Relaxed structures from a DFT study of P on Zr's site in ZrO2 (Pca21)

They can include metastable forms and reference structures, such as a clean host or a free molecule. Learned potentials proposed many of the starting structures, and made any amorphous part.

A periodic cell (O128PZr63, atomic moments summing to 0.7 μB), relaxed in r2SCAN:
192
Lattice="0 10.1442 10.1948 0 10.1442 -10.1948 -10.5722 10.1442 0" pbc="T T T"
O -1.305 10.347 -8.901
O -3.869 15.041 -8.912
O -6.499 15.4 -8.917
O -9.085 20.099 -8.867
O -1.948 13.09 -8.308
O -7.197 18.091 -8.345
Zr -0.163 9.039 -7.726
Zr -2.783 11.311 -7.688
Zr -8.094 16.413 -7.651
Zr -5.456 14.032 -7.639
O -1.406 10.359 -6.361
O -4.077 15.036 -6.365
O -6.719 15.401 -6.36
O -9.352 20.127 -6.366
O -8.686 22.53 -5.919
O -0.701 7.976 -5.835
O -3.353 12.33 -5.807
O -5.996 13.028 -5.808
O -0.712 13.039 -5.839
O -8.628 17.402 -5.801
O -3.365 17.419 -5.833
O -5.991 18.106 -5.807
Zr -2.463 8.961 -5.116
Zr -5.105 11.326 -5.112
Zr -7.767 14.023 -5.09
Zr -2.498 14.022 -5.093
Zr -10.419 16.432 -5.123
Zr -5.129 16.401 -5.093
Zr -7.772 19.101 -5.098
Zr -10.413 21.477 -5.104
O -1.204 5.273 -3.817
O -3.86 9.955 -3.829
O -6.512 10.334 -3.824
O -1.216 10.329 -3.819
O -9.158 15.023 -3.815
O -3.863 15.03 -3.814
O -6.51 15.398 -3.813
O -1.212 15.383 -3.814
O -9.147 20.109 -3.824
O -3.857 20.089 -3.822
O -6.501 20.476 -3.823
O -9.135 25.189 -3.802
O -1.932 7.943 -3.279
O -4.582 12.329 -3.268
O -1.933 13.014 -3.279
O -9.861 17.401 -3.268
O -4.587 17.403 -3.266
O -7.229 18.101 -3.267
O -1.911 18.058 -3.338
O -9.856 22.491 -3.294
O -7.223 23.164 -3.297
O -7.24 13.026 -3.226
Zr -0.124 3.911 -2.612
Zr -5.44 8.959 -2.555
Zr -0.166 8.957 -2.561
Zr -8.098 11.239 -2.583
Zr -2.804 11.322 -2.557
Zr -5.456 14.024 -2.551
Zr -8.088 16.405 -2.562
Zr -2.796 16.412 -2.552
Zr -8.092 21.475 -2.554
Zr -2.791 6.245 -2.531
Zr -0.159 14.037 -2.545
Zr -5.445 19.112 -2.55
O -1.544 20.345 -1.386
O -1.406 5.145 -1.254
O -4.05 9.945 -1.274
O -1.423 10.32 -1.277
O -6.662 10.387 -1.265
O -9.322 14.979 -1.258
O -4.069 15.018 -1.261
O -6.681 15.448 -1.267
O -1.43 15.4 -1.266
O -9.366 20.093 -1.277
O -4.124 20.143 -1.276
O -6.738 20.475 -1.275
O -9.358 25.163 -1.26
O -3.338 7.242 -0.714
O -0.721 7.917 -0.746
O -5.988 7.967 -0.741
O -3.368 12.34 -0.731
O -6.052 13.032 -0.71
O -0.722 13.016 -0.733
O -8.639 17.386 -0.725
O -3.352 17.425 -0.742
O -5.999 18.114 -0.714
O -0.693 18.086 -0.711
O -8.642 22.48 -0.73
O -3.305 22.484 -0.707
O -5.998 23.17 -0.742
O -8.595 27.496 -0.666
O -8.755 12.29 -0.572
O -0.566 2.819 -0.544
Zr -5.144 6.265 -0.014
Zr -7.793 8.994 -0.013
Zr -2.483 8.96 -0.011
Zr -5.113 11.324 -0.012
Zr -2.481 14.04 0.001
Zr -7.689 14.136 0.035
Zr -10.4 16.39 -0.007
Zr -5.082 16.431 -0.012
Zr -7.774 19.104 -0.011
Zr -2.457 19.158 0.002
Zr -10.412 21.475 -0.011
Zr -5.142 21.478 -0.004
Zr -7.772 24.184 -0.004
Zr -10.401 26.553 0.015
Zr -2.533 3.885 0.062
P -10.143 11.97 0.128
O -1.228 5.3 1.295
O -3.856 9.963 1.269
O -6.476 10.33 1.283
O -1.22 10.334 1.26
O -9.156 15.032 1.305
O -3.857 15.034 1.288
O -6.509 15.415 1.277
O -1.211 15.393 1.286
O -9.151 20.106 1.26
O -3.907 20.096 1.266
O -6.521 20.484 1.267
O -9.141 25.163 1.294
O -9.909 12.4 1.622
O -4.574 7.267 1.811
O -1.942 7.971 1.822
O -4.582 12.342 1.827
O -7.238 13.026 1.813
O -1.933 13.024 1.831
O -9.866 17.416 1.802
O -4.578 17.404 1.831
O -7.228 18.108 1.829
O -1.916 18.083 1.821
O -9.867 22.477 1.824
O -4.564 22.498 1.806
O -7.215 23.169 1.82
O -9.858 27.561 1.838
Zr -5.441 8.95 2.547
Zr -0.162 8.973 2.525
Zr -8.038 11.278 2.549
Zr -2.806 11.331 2.54
Zr -2.793 16.412 2.548
Zr -5.442 19.114 2.528
Zr -8.093 21.473 2.532
Zr -0.214 3.995 2.609
Zr -2.822 6.287 2.552
Zr -5.447 14.031 2.561
Zr -0.155 14.036 2.554
Zr -8.105 16.427 2.57
O -1.44 5.278 3.839
O -4.067 9.971 3.823
O -6.71 10.33 3.827
O -1.415 10.344 3.805
O -4.079 15.024 3.844
O -6.728 15.401 3.827
O -1.433 15.403 3.835
O -9.348 20.108 3.792
O -4.046 20.099 3.81
O -6.694 20.484 3.815
O -9.362 25.181 3.837
O -9.386 15.079 3.859
O -0.705 7.962 4.339
O -3.342 12.34 4.381
O -6.01 13.015 4.365
O -0.701 13.044 4.401
O -8.642 17.427 4.375
O -3.345 17.405 4.38
O -5.983 18.098 4.364
O -8.633 22.483 4.366
Zr -2.464 8.966 5.09
Zr -5.113 11.333 5.103
Zr -7.782 14.041 5.094
Zr -2.478 14.034 5.109
Zr -5.118 16.407 5.105
Zr -7.751 19.113 5.072
Zr -10.409 21.466 5.072
Zr -10.422 16.451 5.156
O -1.21 10.346 6.338
O -9.145 20.126 6.301
O -3.842 15.034 6.392
O -6.493 15.402 6.374
O -4.573 12.345 6.909
O -4.562 17.399 6.938
O -7.206 18.101 6.903
O -1.898 13.04 6.971
O -9.855 17.423 6.953
O -9.848 22.469 6.954
Zr -2.791 11.309 7.637
Zr -5.446 14.035 7.636
Zr -0.155 9.021 7.708
Zr -8.09 16.421 7.663
O -9.171 19.951 8.805
O -4.079 15.027 8.937
O -6.708 15.397 8.922

A periodic cell (O64PZr31, charge +1), relaxed in HSE06:
96
Lattice="10.5722 0 0 5.2861 -10.1442 0 5.2861 0 -10.1948" pbc="T T T"
Zr 13.499 -6.126 -10.151
Zr 10.778 -3.907 -10.179
Zr 16.059 -3.852 -10.168
Zr 15.982 -8.897 -10.124
Zr 18.656 -6.281 -10.125
Zr 13.373 -1.208 -10.091
Zr 8.141 -1.296 -10.036
O 14.729 -10.04 -8.896
O 11.304 -8.099 -8.95
O 12.063 -5.302 -8.865
O 17.356 -5.263 -8.905
O 9.435 -4.944 -8.906
O 14.722 -4.945 -8.892
O 12 -0.184 -8.875
O 19.851 -10.061 -8.844
O 6.875 -0.361 -8.762
O 14.006 -7.382 -8.505
O 16.66 -7.914 -8.401
O 8.725 -7.295 -8.387
O 6.078 -2.891 -8.39
O 11.376 -2.874 -8.417
O 8.791 -2.316 -8.36
O 14.021 -2.323 -8.383
Zr 13.117 -9.06 -7.669
Zr 18.423 -9.005 -7.66
Zr 5.138 -1.153 -7.692
Zr 10.416 -6.254 -7.601
Zr 15.716 -6.307 -7.598
Zr 7.777 -3.908 -7.605
Zr 13.069 -3.895 -7.579
Zr 10.493 -1.226 -7.599
O 14.432 -9.999 -6.38
O 6.478 -5.252 -6.356
O 9.146 -4.956 -6.382
O 9.164 -9.983 -6.318
O 11.739 -5.211 -6.323
O 14.397 -4.964 -6.349
O 6.504 -0.154 -6.331
O 11.815 -0.191 -6.297
O 12.395 -7.842 -6.108
O 9.831 -7.324 -5.911
O 15.098 -7.341 -5.866
O 7.213 -7.943 -5.848
O 7.233 -2.881 -5.827
O 12.496 -2.851 -5.832
O 4.562 -2.216 -5.847
O 9.866 -2.214 -5.832
Zr 10.739 -8.974 -5.103
Zr 16.042 -8.962 -5.073
Zr 8.09 -6.288 -5.104
Zr 13.342 -6.299 -5.092
Zr 5.447 -3.852 -5.095
Zr 8.098 -1.186 -5.079
Zr 13.396 -1.204 -5.059
Zr 10.737 -3.847 -5.027
O 9.374 -9.954 -3.786
O 14.662 -9.958 -3.837
O 6.729 -5.238 -3.816
O 12.039 -5.228 -3.797
O 9.374 -4.92 -3.817
O 14.663 -4.888 -3.831
O 6.725 -0.174 -3.803
O 12.012 -0.205 -3.666
O 6.067 -7.886 -3.356
O 11.347 -7.863 -3.415
O 8.703 -7.299 -3.346
O 13.976 -7.294 -3.322
O 6.029 -2.847 -3.298
O 3.384 -2.238 -3.313
O 8.706 -2.236 -3.329
O 11.296 -2.862 -3.245
Zr 7.812 -8.936 -2.614
Zr 5.153 -6.211 -2.637
Zr 10.451 -6.235 -2.563
Zr 13.015 -8.959 -2.53
Zr 7.763 -3.865 -2.545
Zr 13.057 -3.885 -2.526
Zr 5.087 -1.205 -2.506
Zr 10.307 -1.156 -2.462
O 8.785 -0.116 -1.43
O 6.51 -5.247 -1.266
O 3.861 -5.038 -1.261
O 9.18 -4.844 -1.261
O 6.242 -0.05 -1.257
O 8.852 -10.071 -1.245
O 11.783 -5.226 -1.245
O 6.016 -9.736 -0.978
O 7.221 -7.751 -0.849
O 4.727 -7.506 -0.801
O 9.826 -7.299 -0.834
O 7.222 -2.869 -0.764
O 1.914 -2.806 -0.78
O 4.575 -2.29 -0.756
O 12.522 -7.908 -0.749
O 9.907 -2.188 -0.696
P 5.891 -8.363 -0.276

A periodic cell (O64PZr31, net moment 1 μB), relaxed in HSE06:
96
Lattice="10.5722 0 0 5.2861 -10.1442 0 5.2861 0 -10.1948" pbc="T T T"
Zr 16.044 -3.873 -10.181
Zr 13.398 -1.158 -10.187
P 11.004 -8.324 -10.061
Zr 18.607 -6.266 -10.116
Zr 13.453 -6.167 -10.137
O 14.66 -9.98 -8.927
O 19.829 -9.979 -8.888
O 12.006 -5.25 -8.877
O 17.288 -5.251 -8.887
O 9.354 -4.865 -8.9
O 14.657 -4.922 -8.901
O 6.776 -0.187 -8.866
O 11.965 -0.19 -8.943
O 11.238 -7.876 -8.573
O 16.582 -7.936 -8.395
O 13.918 -7.298 -8.379
O 6.004 -2.858 -8.381
O 11.294 -2.883 -8.401
O 8.654 -2.201 -8.352
O 13.946 -2.237 -8.383
O 8.628 -7.223 -8.315
Zr 18.359 -8.992 -7.684
Zr 10.418 -1.206 -7.668
Zr 5.115 -1.109 -7.72
Zr 13.108 -9.031 -7.637
Zr 15.696 -6.289 -7.601
Zr 10.341 -6.146 -7.569
Zr 13.047 -3.864 -7.61
Zr 7.74 -3.845 -7.631
O 14.442 -9.98 -6.385
O 9.162 -9.949 -6.356
O 14.386 -4.923 -6.351
O 6.498 -0.158 -6.37
O 11.801 -0.182 -6.41
O 6.461 -5.245 -6.347
O 11.738 -5.217 -6.318
O 9.106 -4.897 -6.348
O 12.464 -7.914 -5.912
O 4.574 -2.204 -5.862
O 7.209 -7.947 -5.823
O 9.853 -7.274 -5.833
O 15.131 -7.29 -5.811
O 7.213 -2.877 -5.817
O 12.493 -2.864 -5.827
O 9.875 -2.205 -5.84
Zr 10.744 -8.965 -5.092
Zr 16.046 -8.983 -5.112
Zr 8.083 -6.296 -5.066
Zr 13.362 -6.276 -5.071
Zr 5.436 -3.862 -5.101
Zr 8.115 -1.206 -5.087
Zr 13.412 -1.2 -5.123
Zr 10.732 -3.849 -5.018
O 14.668 -9.977 -3.858
O 12.017 -0.171 -3.897
O 9.363 -9.992 -3.811
O 6.718 -5.266 -3.799
O 12.035 -5.25 -3.785
O 9.376 -4.942 -3.802
O 14.671 -4.906 -3.817
O 6.729 -0.193 -3.83
O 11.301 -7.938 -3.311
O 6.008 -2.886 -3.28
O 8.675 -2.264 -3.342
O 3.37 -2.234 -3.307
O 6.021 -7.969 -3.246
O 8.633 -7.31 -3.249
O 13.968 -7.288 -3.249
O 11.307 -2.888 -3.233
Zr 7.759 -9.075 -2.581
Zr 5.163 -6.243 -2.605
Zr 13.067 -9 -2.55
Zr 10.404 -6.286 -2.535
Zr 7.776 -3.876 -2.542
Zr 13.064 -3.898 -2.505
Zr 5.125 -1.208 -2.535
Zr 10.419 -1.149 -2.483
O 14.294 -10.134 -1.4
O 1.394 -0.365 -1.4
O 9.162 -9.944 -1.26
O 3.869 -5.036 -1.258
O 9.154 -4.874 -1.254
O 6.449 -0.164 -1.279
O 6.519 -5.309 -1.244
O 11.765 -5.284 -1.242
O 4.55 -2.244 -0.764
O 12.53 -7.945 -0.725
O 9.795 -7.284 -0.729
O 1.976 -2.96 -0.674
O 7.208 -2.889 -0.75
O 9.878 -2.219 -0.718
O 7.101 -8.002 -0.578
O 4.708 -7.352 -0.55
Zr 10.73 -8.974 -0.004
Zr 5.466 -3.889 0
Zr 2.768 -1.163 -0.008

A periodic cell (O64PZr31, charge -1), relaxed in HSE06:
96
Lattice="10.5722 0 0 5.2861 -10.1442 0 5.2861 0 -10.1948" pbc="T T T"
Zr 16.009 -8.968 -10.192
P 10.94 -8.388 -10.16
Zr 10.749 -3.876 -10.191
Zr 16.044 -3.886 -10.168
Zr 13.395 -1.161 -10.172
Zr 18.655 -6.263 -10.138
Zr 13.425 -6.196 -10.149
O 14.641 -9.976 -8.925
O 17.311 -5.269 -8.89
O 12.026 -5.228 -8.894
O 9.375 -4.88 -8.895
O 14.676 -4.944 -8.899
O 11.939 -0.201 -8.941
O 19.769 -10.047 -8.816
O 6.791 -0.273 -8.811
O 11.293 -7.845 -8.622
O 16.583 -7.949 -8.382
O 13.938 -7.307 -8.388
O 6.001 -2.89 -8.362
O 11.301 -2.876 -8.392
O 13.963 -2.292 -8.401
O 8.674 -2.234 -8.36
O 8.643 -7.249 -8.33
Zr 13.059 -9.02 -7.66
Zr 18.35 -9.003 -7.674
Zr 10.402 -1.201 -7.669
Zr 5.114 -1.134 -7.697
Zr 15.7 -6.296 -7.609
Zr 10.373 -6.204 -7.609
Zr 7.752 -3.867 -7.631
Zr 13.054 -3.881 -7.611
O 14.421 -9.979 -6.389
O 11.791 -0.186 -6.404
O 9.148 -9.954 -6.32
O 6.467 -5.25 -6.344
O 11.741 -5.234 -6.332
O 9.113 -4.906 -6.348
O 14.393 -4.928 -6.349
O 6.476 -0.152 -6.346
O 12.46 -7.913 -5.907
O 4.566 -2.213 -5.852
O 7.207 -7.944 -5.822
O 9.855 -7.281 -5.845
O 15.127 -7.29 -5.809
O 7.213 -2.873 -5.821
O 12.494 -2.871 -5.821
O 9.87 -2.205 -5.839
Zr 10.729 -8.965 -5.08
Zr 16.041 -8.979 -5.11
Zr 8.088 -6.292 -5.073
Zr 13.365 -6.278 -5.07
Zr 5.44 -3.87 -5.096
Zr 8.111 -1.199 -5.086
Zr 13.4 -1.2 -5.099
Zr 10.729 -3.862 -5.042
O 14.667 -9.969 -3.854
O 12.015 -0.15 -3.893
O 9.366 -9.993 -3.792
O 6.728 -5.256 -3.801
O 12.029 -5.248 -3.795
O 9.378 -4.933 -3.803
O 14.671 -4.907 -3.816
O 6.729 -0.188 -3.818
O 6.006 -7.953 -3.253
O 11.302 -7.934 -3.303
O 8.645 -7.307 -3.267
O 6.005 -2.875 -3.286
O 8.669 -2.254 -3.343
O 3.366 -2.228 -3.296
O 13.957 -7.279 -3.239
O 11.296 -2.88 -3.248
Zr 5.162 -6.235 -2.569
Zr 7.746 -9.046 -2.55
Zr 13.065 -8.996 -2.54
Zr 10.405 -6.278 -2.534
Zr 7.774 -3.87 -2.537
Zr 13.052 -3.891 -2.51
Zr 5.125 -1.198 -2.524
Zr 10.418 -1.153 -2.476
O 1.436 -0.416 -1.425
O 8.986 -0.014 -1.404
O 6.52 -5.244 -1.261
O 3.856 -4.952 -1.267
O 9.144 -4.882 -1.253
O 6.439 -0.147 -1.274
O 9.167 -9.924 -1.247
O 11.769 -5.285 -1.249
O 7.201 -2.862 -0.755
O 4.557 -2.217 -0.75
O 12.552 -7.951 -0.713
O 7.121 -7.931 -0.664
O 9.824 -7.272 -0.732
O 1.971 -2.967 -0.664
O 9.884 -2.23 -0.717
O 4.749 -7.158 -0.556
Zr 2.766 -1.166 -0.005

A periodic cell (O64PZr31, charge +1), relaxed in DD-RSH-CAM:
96
Lattice="10.5722 0 0 5.2861 -10.1442 0 5.2861 0 -10.1948" pbc="T T T"
Zr 10.774 -3.892 -10.161
Zr 16.053 -3.852 -10.15
Zr 15.983 -8.887 -10.104
Zr 18.655 -6.285 -10.107
Zr 13.505 -6.137 -10.13
Zr 13.381 -1.22 -10.069
Zr 8.134 -1.304 -10.019
O 11.324 -8.086 -8.979
O 14.742 -10.056 -8.897
O 12.089 -5.284 -8.854
O 17.383 -5.244 -8.898
O 9.464 -4.967 -8.907
O 14.753 -4.979 -8.884
O 12.017 -0.17 -8.874
O 19.861 -10.091 -8.818
O 6.886 -0.363 -8.739
O 14.025 -7.411 -8.529
O 16.679 -7.892 -8.424
O 8.74 -7.318 -8.407
O 6.095 -2.874 -8.406
O 11.396 -2.851 -8.433
O 14.051 -2.363 -8.414
O 8.806 -2.342 -8.382
Zr 13.119 -9.061 -7.661
Zr 5.145 -1.165 -7.668
Zr 18.427 -9.002 -7.65
Zr 10.414 -6.259 -7.585
Zr 15.725 -6.318 -7.578
Zr 7.782 -3.902 -7.591
Zr 13.072 -3.89 -7.563
Zr 10.49 -1.23 -7.593
O 14.406 -10.018 -6.378
O 9.12 -4.987 -6.384
O 9.144 -9.994 -6.299
O 6.45 -5.23 -6.345
O 11.71 -5.191 -6.313
O 14.367 -4.988 -6.343
O 11.79 -0.176 -6.294
O 6.48 -0.135 -6.32
O 12.377 -7.822 -6.129
O 7.194 -7.919 -5.875
O 15.078 -7.364 -5.887
O 9.816 -7.348 -5.926
O 12.481 -2.825 -5.855
O 4.547 -2.239 -5.863
O 9.85 -2.236 -5.85
O 7.217 -2.857 -5.848
Zr 10.729 -8.969 -5.086
Zr 16.038 -8.953 -5.064
Zr 8.086 -6.297 -5.089
Zr 13.33 -6.311 -5.078
Zr 5.448 -3.843 -5.076
Zr 8.093 -1.188 -5.065
Zr 10.735 -3.836 -5.008
Zr 13.39 -1.205 -5.05
O 9.388 -9.97 -3.771
O 14.683 -9.975 -3.836
O 6.752 -5.224 -3.801
O 12.061 -5.21 -3.787
O 9.399 -4.933 -3.811
O 14.687 -4.904 -3.828
O 6.744 -0.152 -3.801
O 12.029 -0.187 -3.665
O 6.084 -7.868 -3.381
O 11.368 -7.835 -3.437
O 8.725 -7.32 -3.371
O 13.994 -7.316 -3.341
O 6.045 -2.824 -3.313
O 11.311 -2.835 -3.262
O 3.396 -2.258 -3.331
O 8.721 -2.249 -3.342
Zr 7.824 -8.935 -2.61
Zr 5.162 -6.21 -2.633
Zr 10.451 -6.238 -2.552
Zr 13.013 -8.954 -2.518
Zr 7.768 -3.858 -2.525
Zr 13.059 -3.882 -2.507
Zr 5.087 -1.209 -2.49
Zr 10.298 -1.157 -2.454
O 8.764 -0.132 -1.422
O 6.482 -5.216 -1.255
O 3.835 -5.059 -1.263
O 6.207 -0.013 -1.265
O 8.817 -10.099 -1.246
O 11.754 -5.204 -1.24
O 9.153 -4.861 -1.25
O 6.005 -9.705 -0.977
O 7.208 -7.724 -0.886
O 9.816 -7.323 -0.851
O 12.517 -7.886 -0.768
O 4.743 -7.508 -0.824
O 1.9 -2.793 -0.791
O 7.205 -2.843 -0.779
O 4.553 -2.308 -0.774
O 9.892 -2.208 -0.712
P 5.904 -8.341 -0.29

A periodic cell (O64PZr31, net moment 1 μB), relaxed in DD-RSH-CAM:
96
Lattice="10.5722 0 0 5.2861 -10.1442 0 5.2861 0 -10.1948" pbc="T T T"
Zr 16.007 -8.97 -10.185
Zr 10.75 -3.881 -10.18
Zr 16.043 -3.865 -10.165
Zr 8.042 -1.162 -10.188
Zr 13.392 -1.167 -10.165
P 11.021 -8.272 -10.086
Zr 18.601 -6.266 -10.103
Zr 13.466 -6.163 -10.116
O 14.672 -9.993 -8.915
O 19.819 -10.016 -8.857
O 12.036 -5.226 -8.873
O 17.314 -5.232 -8.881
O 14.689 -4.952 -8.895
O 9.38 -4.887 -8.897
O 11.971 -0.178 -8.939
O 6.794 -0.194 -8.84
O 11.252 -7.846 -8.612
O 16.597 -7.917 -8.419
O 13.93 -7.323 -8.403
O 11.309 -2.859 -8.423
O 6.018 -2.844 -8.395
O 13.963 -2.281 -8.415
O 8.672 -2.228 -8.381
O 8.64 -7.248 -8.344
Zr 18.359 -8.996 -7.674
Zr 10.415 -1.211 -7.657
Zr 5.114 -1.119 -7.706
Zr 13.107 -9.035 -7.622
Zr 15.698 -6.303 -7.583
Zr 10.338 -6.158 -7.552
Zr 13.049 -3.862 -7.592
Zr 7.745 -3.839 -7.62
O 14.414 -10.003 -6.373
O 11.773 -0.161 -6.407
O 6.468 -0.139 -6.358
O 9.137 -9.966 -6.333
O 6.429 -5.226 -6.339
O 11.705 -5.197 -6.309
O 9.073 -4.928 -6.348
O 14.354 -4.949 -6.346
O 12.446 -7.895 -5.932
O 9.837 -7.298 -5.854
O 4.557 -2.227 -5.887
O 9.855 -2.231 -5.864
O 7.192 -7.925 -5.846
O 15.114 -7.318 -5.831
O 7.199 -2.855 -5.839
O 12.477 -2.842 -5.846
Zr 10.737 -8.963 -5.08
Zr 16.047 -8.98 -5.092
Zr 8.082 -6.309 -5.054
Zr 13.357 -6.286 -5.057
Zr 5.434 -3.856 -5.093
Zr 8.114 -1.215 -5.066
Zr 13.41 -1.209 -5.103
Zr 10.728 -3.839 -5.001
O 12.053 -0.144 -3.898
O 9.388 -10.006 -3.788
O 14.698 -10.002 -3.845
O 6.74 -5.254 -3.789
O 12.061 -5.23 -3.777
O 9.4 -4.96 -3.797
O 14.696 -4.921 -3.816
O 6.756 -0.172 -3.82
O 8.691 -2.288 -3.362
O 6.04 -7.947 -3.262
O 11.322 -7.912 -3.334
O 8.655 -7.333 -3.276
O 13.987 -7.307 -3.27
O 6.026 -2.864 -3.306
O 11.32 -2.861 -3.253
O 3.385 -2.252 -3.324
Zr 7.771 -9.075 -2.573
Zr 5.17 -6.237 -2.601
Zr 13.066 -8.993 -2.533
Zr 10.412 -6.288 -2.524
Zr 7.778 -3.872 -2.529
Zr 13.067 -3.891 -2.49
Zr 5.131 -1.215 -2.516
Zr 10.42 -1.156 -2.457
O 1.377 -0.345 -1.392
O 8.982 -0.01 -1.389
O 3.844 -5.048 -1.259
O 6.422 -0.14 -1.273
O 9.141 -9.956 -1.242
O 6.499 -5.286 -1.235
O 11.744 -5.265 -1.234
O 9.136 -4.882 -1.246
O 9.79 -7.298 -0.753
O 7.19 -2.861 -0.776
O 4.535 -2.262 -0.783
O 12.525 -7.925 -0.747
O 1.96 -2.94 -0.691
O 9.866 -2.236 -0.735
O 7.095 -7.971 -0.601
O 4.716 -7.352 -0.582

A periodic cell (O64PZr31, charge -1), relaxed in DD-RSH-CAM:
96
Lattice="10.5722 0 0 5.2861 -10.1442 0 5.2861 0 -10.1948" pbc="T T T"
Zr 16.001 -8.964 -10.181
P 10.947 -8.347 -10.166
Zr 10.746 -3.869 -10.174
Zr 16.039 -3.881 -10.152
Zr 8.046 -1.171 -10.19
Zr 18.652 -6.268 -10.126
Zr 13.427 -6.2 -10.127
Zr 13.391 -1.172 -10.15
O 14.658 -9.992 -8.913
O 12.056 -5.2 -8.888
O 17.337 -5.25 -8.884
O 14.706 -4.975 -8.893
O 9.4 -4.901 -8.89
O 11.95 -0.186 -8.94
O 19.775 -10.072 -8.795
O 6.808 -0.268 -8.795
O 11.309 -7.806 -8.657
O 16.596 -7.93 -8.405
O 8.651 -7.272 -8.352
O 13.95 -7.335 -8.408
O 6.017 -2.875 -8.379
O 11.316 -2.851 -8.414
O 8.691 -2.257 -8.387
O 13.981 -2.326 -8.431
Zr 18.351 -9.006 -7.664
Zr 10.403 -1.208 -7.656
Zr 5.118 -1.145 -7.685
Zr 13.063 -9.024 -7.642
Zr 15.701 -6.307 -7.593
Zr 10.372 -6.215 -7.595
Zr 7.759 -3.86 -7.62
Zr 13.057 -3.873 -7.594
O 14.392 -10 -6.382
O 11.761 -0.162 -6.404
O 9.127 -9.968 -6.297
O 6.435 -5.232 -6.338
O 11.711 -5.212 -6.327
O 9.087 -4.933 -6.348
O 14.362 -4.95 -6.341
O 6.444 -0.131 -6.338
O 12.446 -7.894 -5.929
O 9.842 -7.304 -5.864
O 4.553 -2.233 -5.876
O 9.851 -2.23 -5.862
O 7.189 -7.92 -5.846
O 15.112 -7.316 -5.829
O 7.197 -2.851 -5.844
O 12.48 -2.847 -5.841
Zr 10.726 -8.96 -5.064
Zr 16.04 -8.977 -5.09
Zr 8.09 -6.299 -5.061
Zr 13.36 -6.289 -5.054
Zr 5.439 -3.864 -5.085
Zr 8.107 -1.208 -5.07
Zr 13.397 -1.207 -5.082
Zr 10.728 -3.854 -5.027
O 12.05 -0.119 -3.894
O 9.392 -10.008 -3.772
O 14.696 -9.997 -3.846
O 6.75 -5.244 -3.792
O 12.055 -5.227 -3.786
O 9.406 -4.95 -3.798
O 14.698 -4.922 -3.813
O 6.756 -0.17 -3.809
O 8.683 -2.279 -3.366
O 6.025 -7.932 -3.272
O 11.319 -7.91 -3.323
O 8.662 -7.333 -3.295
O 13.975 -7.299 -3.259
O 6.022 -2.854 -3.308
O 11.308 -2.852 -3.269
O 3.38 -2.246 -3.314
Zr 5.167 -6.234 -2.563
Zr 7.756 -9.046 -2.537
Zr 13.066 -8.988 -2.526
Zr 10.407 -6.283 -2.521
Zr 7.779 -3.869 -2.522
Zr 13.054 -3.882 -2.493
Zr 5.129 -1.205 -2.507
Zr 10.415 -1.16 -2.452
O 1.426 -0.409 -1.422
O 8.957 -0.043 -1.398
O 6.495 -5.218 -1.256
O 3.832 -4.966 -1.265
O 6.415 -0.125 -1.273
O 9.148 -9.934 -1.229
O 11.743 -5.266 -1.242
O 9.12 -4.899 -1.243
O 9.813 -7.293 -0.754
O 7.184 -2.834 -0.779
O 4.544 -2.235 -0.767
O 7.105 -7.907 -0.687
O 12.545 -7.931 -0.735
O 1.953 -2.951 -0.68
O 9.869 -2.249 -0.737
O 4.749 -7.155 -0.575
